Crystal record: In3AlGaPAs4 (C2)

In3AlGaPAs4 was modelled from In3Al2PAs4 (Imm2; itself made from InAs by substitution) by replacing 50% of the Al by Ga in an ordered pattern.

HSE06: hybrid DFT (VASP), gave the structure
r2SCAN: meta-GGA DFT (VASP), relaxed for itself

Computing times, on virtual CPUs of a shared Intel Xeon server
Method | k-points | One run
HSE06 (VASP) | 2×2×2 | 15 min on 16 CPUs
r2SCAN (VASP) | 4×4×4 | 3.3 min on 12 CPUs
HSE12 (VASP) | 2×2×2 | 8.7 min on 16 CPUs
One run is the wall time to compute the 20-atom cell from scratch, at fixed geometry with those k-points, plus any analysis of its bands, orbitals and charges, which differs between methods. Semilocal runs correct the energies, forces and stresses of HSE06 (VASP) for a coarse k-mesh, and a single run's time leaves them out.

The formation energy's elemental references include orthorhombic P. The HSE06 k-mesh is coarse, which can put its gap about 0.1 eV off.

The crystal is monoclinic (C2). Its primitive cell in extended XYZ format, in Å:
20
Lattice="-4.1518 4.142 0 -4.1521 -4.1422 0 2.076 2.0711 14.7628" pbc="T T T"
Ga -4.152 2.071 13.244
Ga -4.152 -2.071 7.355
Al 0 2.071 13.244
Al -4.152 2.071 7.342
P -4.152 4.14 6.086
P -4.152 0.002 6.086
As -2.08 -2.071 14.601
As -2.072 2.071 14.601
As 0 0.004 11.883
As -4.152 -0.005 11.883
As -2.083 2.071 8.7
As -6.221 2.071 8.7
As -2.076 2.071 3.011
As -2.076 -2.071 3.011
In -2.076 4.142 10.292
In -2.076 0 10.292
In -6.228 0 4.593
In -2.076 0 4.593
In -4.152 2.071 1.435
In -4.152 -2.071 1.435

At 0 K, the machine-learned potential MACE-MPA-0 finds no imaginary vibration in a supercell of 80 atoms.

Property | Method and value
Band gap (eV) | HSE06 gives 1.12, r2SCAN gives 0.75
Formation energy (eV/atom) | HSE06 gives −0.423, r2SCAN gives −0.435
Volume per atom (Å³) | HSE06 gives 25.39, r2SCAN gives 25.53

In HSE06 the gap is direct in this ordered cell; the valence edge is mainly As p; the conduction edge is mainly As s and In s. PBEsol in the program VASP disagrees on the band gap, giving 0.26 eV. Local-orbital PBEsol+D3 in the program GPAW disagrees on the band gap, giving 0.27 eV. The tight-binding model GFN1-xTB has no result, as it failed a test of convergence.